Relaxed structures: PbCd5Se6

One point defect at a time was put into PbCd5Se6: Se vacancy (site 3 of 4); Cd vacancy (site 2 of 3); Se interstitial. The perfect cell has 24 atoms. Its lattice was held, and the atoms relaxed.

PbCd5Se6 (R3), relaxed in PBEsol:
{"group": "R3", "cell": {"a": 7.644, "c": 21.049}, "sites": [["Cd", "3a", 0, 0, 0.3342], ["Cd", "3a", 0, 0, 0.9921], ["Cd", "9b", 0.0028, 0.6602, 0.8341], ["Pb", "3a", 0, 0, 0.6764], ["Se", "3a", 0, 0, 0.2092], ["Se", "3a", 0, 0, 0.5391], ["Se", "3a", 0, 0, 0.8665], ["Se", "9b", 0.0049, 0.6321, 0.7095]]}

PbCd5Se6 (R3), relaxed in r2SCAN+rVV10:
{"group": "R3", "cell": {"a": 7.696, "c": 20.886}, "sites": [["Cd", "3a", 0, 0, 0.3327], ["Cd", "3a", 0, 0, 0.9906], ["Cd", "9b", 0.0109, 0.6769, 0.1677], ["Pb", "3a", 0, 0, 0.6825], ["Se", "3a", 0, 0, 0.2071], ["Se", "3a", 0, 0, 0.5436], ["Se", "3a", 0, 0, 0.8635], ["Se", "9b", 0.0044, 0.6276, 0.7084]]}

A neutral Se vacancy (site 3 of 4) in PbCd5Se6 (R3), 24-atom cell, relaxed in HSE06:
23
Lattice="-7.7266 0 0 -3.8633 -6.6914 0 3.8633 -2.2305 14.1873" pbc="T T T"
Cd -7.789 -4.403 0.018
Se -3.806 -6.709 2.668
Se -7.68 -4.486 2.694
Se -3.794 -2.24 2.807
Cd -2.521 -4.498 3.547
Cd -6.395 -2.255 3.525
Cd -6.358 -6.687 3.551
Se -2.484 -4.415 6.239
Se -6.355 -2.29 6.195
Se -6.409 -6.642 6.251
Cd -3.821 -2.21 7.07
Cd -7.654 -4.42 7.196
Pb -3.8 -6.655 7.467
Se -3.74 -2.084 9.723
Se -0.13 -4.357 9.835
Cd -6.168 -6.404 10.505
Cd -3.647 -4.862 10.522
Cd 1.587 -2.57 10.654
Se -2.898 -4.473 13.116
Se -2.493 -8.7 13.223
Se -6.358 -6.86 13.2
Pb -0.076 -4.458 14.029
Cd -3.871 -2.241 14.149

A neutral Se vacancy (site 3 of 4) in PbCd5Se6 (R3), 24-atom cell, relaxed in PBEsol:
23
Lattice="-7.6444 0 0 -3.8222 -6.6203 0 3.8222 -2.2068 14.0329" pbc="T T T"
Cd -7.699 -4.355 0.009
Se -3.748 -6.651 2.621
Se -7.583 -4.449 2.662
Se -3.734 -2.221 2.816
Cd -6.262 -6.616 3.527
Cd -2.48 -4.471 3.514
Cd -6.318 -2.24 3.495
Se -6.298 -2.266 6.141
Se -6.33 -6.565 6.204
Se -2.467 -4.379 6.181
Cd -3.781 -2.185 6.983
Cd 0.059 -4.376 7.129
Pb -3.757 -6.587 7.463
Se -3.701 -2.025 9.617
Se -0.223 -4.3 9.742
Cd -6.105 -6.274 10.364
Cd -3.639 -4.751 10.36
Cd 1.555 -2.57 10.519
Se -2.844 -4.439 12.924
Se -6.281 -6.796 13.024
Se -2.468 -8.625 13.075
Pb -0.068 -4.426 13.901
Cd -3.818 -2.237 13.972

A neutral Se vacancy (site 3 of 4) in PbCd5Se6 (R3), 24-atom cell, relaxed in r2SCAN:
23
Lattice="-7.7239 0 0 -3.862 -6.6891 0 3.862 -2.2297 14.094" pbc="T T T"
Cd -7.798 -4.392 0.022
Se -3.794 -6.717 2.648
Se -7.669 -4.496 2.689
Se -3.779 -2.246 2.788
Cd -6.339 -6.694 3.532
Cd -2.516 -4.509 3.521
Cd -6.381 -2.263 3.494
Se -6.384 -6.652 6.23
Se -2.484 -4.44 6.211
Se -6.343 -2.314 6.159
Cd -3.809 -2.224 7.02
Cd -7.651 -4.436 7.156
Pb -3.781 -6.68 7.465
Se -3.746 -2.055 9.668
Se -0.179 -4.346 9.791
Cd -6.139 -6.358 10.419
Cd -3.669 -4.819 10.427
Cd 1.57 -2.565 10.565
Se -2.912 -4.466 13.016
Se -2.501 -8.675 13.131
Se -6.36 -6.855 13.104
Pb -0.084 -4.447 13.915
Cd -3.878 -2.234 14.042

A neutral Se vacancy (site 3 of 4) in PbCd5Se6 (R3), 24-atom cell, relaxed in r2SCAN+rVV10:
23
Lattice="-7.6956 0 0 -3.8478 -6.6646 0 3.8478 -2.2215 13.9241" pbc="T T T"
Cd -7.783 -4.36 0.037
Se -3.773 -6.708 2.614
Se -7.64 -4.498 2.681
Se -3.753 -2.25 2.74
Cd -6.345 -2.269 3.438
Cd -6.303 -6.687 3.493
Cd -2.512 -4.509 3.481
Se -6.311 -2.344 6.087
Se -6.336 -6.652 6.181
Se -2.484 -4.468 6.16
Cd -3.786 -2.242 6.931
Cd -7.627 -4.45 7.074
Pb -3.751 -6.705 7.429
Se -3.746 -2.004 9.562
Se -0.235 -4.316 9.699
Cd -6.091 -6.282 10.269
Cd -3.635 -4.739 10.277
Cd 1.53 -2.527 10.407
Se -6.334 -6.82 12.929
Se -2.91 -4.439 12.859
Se -2.497 -8.607 12.964
Pb -0.081 -4.413 13.708
Cd -0.024 -8.871 13.857

A neutral Cd vacancy (site 2 of 3) in PbCd5Se6 (R3), 24-atom cell, relaxed in HSE06:
23
Lattice="-7.7266 0 0 -3.8633 -6.6914 0 3.8633 -2.2305 14.1873" pbc="T T T"
Cd -3.863 -6.691 0.116
Se -7.727 -4.461 2.381
Se -3.863 -2.23 2.643
Se -3.863 -6.691 2.783
Cd -6.507 -6.511 3.444
Cd -2.385 -4.493 3.444
Cd -6.562 -2.38 3.444
Se -6.654 -6.699 6.121
Se -2.474 -4.271 6.121
Se -6.325 -2.413 6.121
Pb -3.863 -6.691 7.069
Cd -7.727 -4.461 7.063
Cd -3.863 -2.23 7.101
Se 0 -4.461 9.77
Se -3.863 -2.23 9.8
Se -3.863 -6.691 10.051
Cd -6.496 -6.678 10.699
Cd -2.535 -4.418 10.699
Cd 1.305 -2.287 10.699
Se -6.51 -6.683 13.393
Se -2.533 -4.404 13.393
Se 1.316 -2.296 13.393
Pb 0 -4.461 14.141

A neutral Cd vacancy (site 2 of 3) in PbCd5Se6 (R3), 24-atom cell, relaxed in PBEsol:
23
Lattice="-7.6444 0 0 -3.8222 -6.6203 0 3.8222 -2.2068 14.0329" pbc="T T T"
Cd -3.822 -6.62 0.076
Se -7.644 -4.414 2.282
Se -3.822 -6.62 2.736
Se -3.822 -2.207 2.672
Cd -6.439 -6.435 3.386
Cd -2.353 -4.447 3.386
Cd -6.497 -2.359 3.386
Se -6.585 -6.623 6.041
Se -2.443 -4.227 6.041
Se -6.261 -2.391 6.041
Pb -3.822 -6.62 6.995
Cd -7.644 -4.414 7.007
Cd -3.822 -2.207 7.023
Se 0 -4.414 9.681
Se -3.822 -2.207 9.692
Se -3.822 -6.62 9.947
Cd -6.429 -6.613 10.603
Cd -2.513 -4.366 10.603
Cd 1.297 -2.261 10.603
Se -6.359 -6.632 13.267
Se -2.565 -4.418 13.267
Se 1.279 -2.191 13.267
Pb 0 -4.414 13.998

A neutral Cd vacancy (site 2 of 3) in PbCd5Se6 (R3), 24-atom cell, relaxed in r2SCAN:
23
Lattice="-7.7239 0 0 -3.862 -6.6891 0 3.862 -2.2297 14.094" pbc="T T T"
Cd -3.862 -6.689 0.104
Se -7.724 -4.459 2.323
Se -3.862 -2.23 2.661
Se -3.862 -6.689 2.776
Cd -6.509 -6.501 3.409
Cd -2.375 -4.491 3.409
Cd -6.563 -2.386 3.409
Se -6.667 -6.694 6.08
Se -2.464 -4.258 6.08
Se -6.318 -2.427 6.08
Pb -3.862 -6.689 6.991
Cd -7.724 -4.459 7.033
Cd -3.862 -2.23 7.056
Se 0 -4.459 9.726
Se -3.862 -2.23 9.743
Se -3.862 -6.689 9.965
Cd -6.488 -6.681 10.631
Cd -2.542 -4.419 10.631
Cd 1.306 -2.278 10.631
Se -6.471 -6.692 13.318
Se -2.56 -4.428 13.318
Se 1.307 -2.258 13.318
Pb 0 -4.459 14.052

A neutral Cd vacancy (site 2 of 3) in PbCd5Se6 (R3), 24-atom cell, relaxed in r2SCAN+rVV10:
23
Lattice="-7.6956 0 0 -3.8478 -6.6646 0 3.8478 -2.2215 13.9241" pbc="T T T"
Cd -3.848 -6.665 0.095
Se -7.696 -4.443 2.237
Se -3.848 -2.222 2.647
Se -3.848 -6.665 2.762
Cd -6.495 -6.468 3.351
Cd -2.354 -4.471 3.351
Cd -6.542 -2.391 3.351
Se -6.665 -6.665 6.007
Se -2.44 -4.224 6.007
Se -6.286 -2.44 6.007
Pb -3.848 -6.665 6.844
Cd 0 -4.443 6.974
Cd -3.848 -2.222 6.981
Se 0 -4.443 9.644
Se -3.848 -2.222 9.649
Se -3.848 -6.665 9.799
Cd -6.449 -6.66 10.508
Cd -2.543 -4.414 10.508
Cd 1.297 -2.255 10.508
Se -6.406 -6.665 13.184
Se -2.569 -4.448 13.184
Se 1.28 -2.215 13.184
Pb 0 -4.443 13.88

A neutral Se interstitial in PbCd5Se6 (R3), 24-atom cell, relaxed in HSE06:
25
Lattice="-7.7266 0 0 -3.8633 -6.6914 0 3.8633 -2.2305 14.1873" pbc="T T T"
Cd -7.671 -4.175 0.039
Cd -0.297 -0.178 0.186
Pb -4.348 -0.894 0.426
Se -7.74 -4.581 2.662
Se -3.936 -6.846 2.83
Se -3.945 -2.385 2.852
Cd -2.567 -4.579 3.477
Cd -6.545 -6.837 3.636
Cd -6.487 -2.422 3.656
Se -2.471 -4.329 6.126
Se -6.773 -6.763 6.24
Se -6.406 -2.556 6.281
Pb -3.929 -6.749 6.933
Cd -3.907 -2.353 7.073
Cd -0.1 -4.564 7.224
Se -3.902 -2.345 9.726
Se -3.945 -6.777 9.817
Se -0.07 -4.593 9.86
Cd 1.257 -2.359 10.514
Cd -2.665 -4.555 10.589
Cd -6.506 -6.854 10.651
Se -2.26 -8.16 13.002
Se -2.664 -4.259 13.246
Se -6.3 -6.924 13.337
Se 1.457 -4.49 13.281

A neutral Se interstitial in PbCd5Se6 (R3), 24-atom cell, relaxed in PBEsol:
25
Lattice="-7.6444 0 0 -3.8222 -6.6203 0 3.8222 -2.2068 14.0329" pbc="T T T"
Cd -7.554 -4.157 0.008
Cd -0.38 -0.314 0.22
Pb -4.291 -0.734 0.394
Se -7.626 -4.52 2.629
Se -3.904 -2.332 2.719
Se -3.895 -6.772 2.809
Cd -2.529 -4.511 3.362
Cd -6.481 -6.768 3.597
Cd -6.397 -2.375 3.615
Se -2.463 -4.285 5.996
Se -6.696 -6.723 6.179
Se -6.349 -2.539 6.217
Pb -3.891 -6.685 6.906
Cd -3.871 -2.358 7.033
Cd -0.13 -4.541 7.124
Se -0.119 -4.638 9.741
Se -3.892 -2.392 9.655
Se -3.962 -6.805 9.781
Cd -2.68 -4.598 10.485
Cd 1.199 -2.461 10.466
Cd -6.495 -6.854 10.633
Se -2.008 -7.842 12.747
Se 1.499 -4.24 13.043
Se -2.563 -4.206 13.118
Se -6.253 -6.69 13.293

A neutral Se interstitial in PbCd5Se6 (R3), 24-atom cell, relaxed in r2SCAN:
25
Lattice="-7.7239 0 0 -3.862 -6.6891 0 3.862 -2.2297 14.094" pbc="T T T"
Cd -7.603 -4.168 0.03
Cd -0.381 -0.303 0.205
Pb -4.308 -0.793 0.395
Se -7.716 -4.568 2.654
Se -3.943 -6.847 2.826
Se -3.954 -2.365 2.763
Cd -2.566 -4.56 3.389
Cd -6.551 -6.841 3.623
Cd -6.475 -2.407 3.641
Se -2.482 -4.318 6.04
Se -6.788 -6.783 6.218
Se -6.41 -2.57 6.259
Pb -3.939 -6.752 6.879
Cd -3.911 -2.378 7.059
Cd -0.131 -4.577 7.165
Se -3.931 -2.401 9.698
Se -4.002 -6.842 9.762
Se -0.115 -4.657 9.796
Cd -2.706 -4.632 10.518
Cd 1.209 -2.44 10.487
Cd -6.555 -6.906 10.643
Se -2.086 -7.966 12.827
Se 1.519 -4.377 13.14
Se -2.585 -4.227 13.171
Se -6.275 -6.809 13.331

A neutral Se interstitial in PbCd5Se6 (R3), 24-atom cell, relaxed in r2SCAN+rVV10:
25
Lattice="-7.6956 0 0 -3.8478 -6.6646 0 3.8478 -2.2215 13.9241" pbc="T T T"
Cd -7.519 -4.113 0.033
Cd -0.398 -0.279 0.202
Pb -4.275 -0.722 0.375
Se -7.654 -4.559 2.634
Se -3.932 -2.36 2.681
Se -3.913 -6.828 2.805
Cd -2.538 -4.544 3.298
Cd -6.515 -6.841 3.58
Cd -6.426 -2.4 3.605
Se -2.468 -4.283 5.937
Se -6.771 -6.771 6.159
Se -6.39 -2.565 6.21
Pb -3.927 -6.721 6.768
Cd -3.896 -2.383 6.994
Cd -0.146 -4.57 7.08
Se -4.048 -6.871 9.638
Se -3.951 -2.442 9.61
Se -0.156 -4.69 9.695
Cd -2.74 -4.686 10.385
Cd 1.159 -2.477 10.375
Cd -6.588 -6.927 10.559
Se -2.014 -7.846 12.619
Se 1.539 -4.314 12.961
Se -2.552 -4.155 13.006
Se -6.228 -6.731 13.229
